Relaxed structures: HfZrGeSiO8

One point defect at a time was put into HfZrGeSiO8: Hf vacancy; Zr-on-Hf antisite. The perfect cell has 48 atoms. Its lattice was held, and the atoms relaxed.

A neutral Hf vacancy in HfZrGeSiO8 (I-4), 48-atom cell, spin-polarized, relaxed in PBEsol (VASP):
{"group": "I-4", "cell": {"a": 6.776, "c": 20.907}, "sites": [["Ge", "8g", 0.2478, 0.2518, 0.8755], ["Hf", "2a", 0, 0, 0], ["Hf", "2b", 0, 0, 0.5], ["Hf", "2d", 0, 0.5, 0.75], ["O", "8g", 0.0242, 0.316, 0.8352], ["O", "8g", 0.0259, 0.8008, 0.5822], ["O", "8g", 0.0306, 0.8035, 0.0827], ["O", "8g", 0.0348, 0.2821, 0.3322], ["O", "8g", 0.0407, 0.7081, 0.4604], ["O", "8g", 0.041, 0.1818, 0.202], ["O", "8g", 0.042, 0.7114, 0.9606], ["O", "8g", 0.0482, 0.2142, 0.7117], ["Si", "4e", 0, 0, 0.2536], ["Si", "4f", 0, 0.5, 0.5013], ["Zr", "8g", 0.2376, 0.745, 0.3747]]}

A neutral Zr-on-Hf antisite in HfZrGeSiO8 (I-4), 48-atom cell, relaxed in PBEsol (VASP):
{"group": "I-4", "cell": {"a": 6.776, "c": 20.907}, "sites": [["Ge", "8g", 0.2494, 0.2504, 0.8754], ["Hf", "2a", 0, 0, 0], ["Hf", "2b", 0, 0, 0.5], ["Hf", "2d", 0, 0.5, 0.75], ["O", "8g", 0.028, 0.8044, 0.5835], ["O", "8g", 0.0284, 0.8045, 0.0834], ["O", "8g", 0.0285, 0.3053, 0.8338], ["O", "8g", 0.0288, 0.3028, 0.3341], ["O", "8g", 0.0418, 0.71, 0.9606], ["O", "8g", 0.0421, 0.71, 0.4607], ["O", "8g", 0.0423, 0.2084, 0.21], ["O", "8g", 0.0426, 0.21, 0.7108], ["Si", "4e", 0, 0, 0.25], ["Si", "4f", 0, 0.5, 0.5], ["Zr", "2c", 0, 0.5, 0.25], ["Zr", "8g", 0.2498, 0.75, 0.8751]]}
